Relaxed structures: SnFeGe

In SnFeGe, the spins of the Fe atoms were started parallel, alternating in sign from one plane of Fe to the next, or absent. Indices refer to the conventional cell of the ordered crystal (Ima2). On the tetragonal axes of the simpler crystal in which Ge and Sn aren't told apart, (001) is of the type {100}, (100) is of the type {001} and (110) is of the type {101}. The atoms, the lattice and the sizes of the moments relaxed in each state.

SnFeGe (Ima2), spins alternating (001) planes, relaxed in PBE (GPAW):
{"group": "Ima2", "cell": {"a": 5.137, "b": 6.277, "c": 6.251}, "sites": [["Fe", "4a", 0, 0, 0.7569], ["Ge", "4b", 0.25, 0.1625, 0.0871], ["Sn", "4b", 0.25, 0.655, 0.9061]]}

SnFeGe (Ima2), spins alternating (110) planes, relaxed in PBE (GPAW):
{"group": "Ima2", "cell": {"a": 5.244, "b": 6.225, "c": 6.197}, "sites": [["Fe", "4a", 0, 0, 0.2581], ["Ge", "4b", 0.25, 0.6675, 0.0832], ["Sn", "4b", 0.25, 0.156, 0.9086]]}

SnFeGe (Ima2), no spin, relaxed in PBE (GPAW):
{"group": "Ima2", "cell": {"a": 5.243, "b": 6.134, "c": 6.11}, "sites": [["Fe", "4a", 0, 0, 0.2426], ["Ge", "4b", 0.25, 0.6666, 0.4169], ["Sn", "4b", 0.25, 0.1567, 0.5906]]}
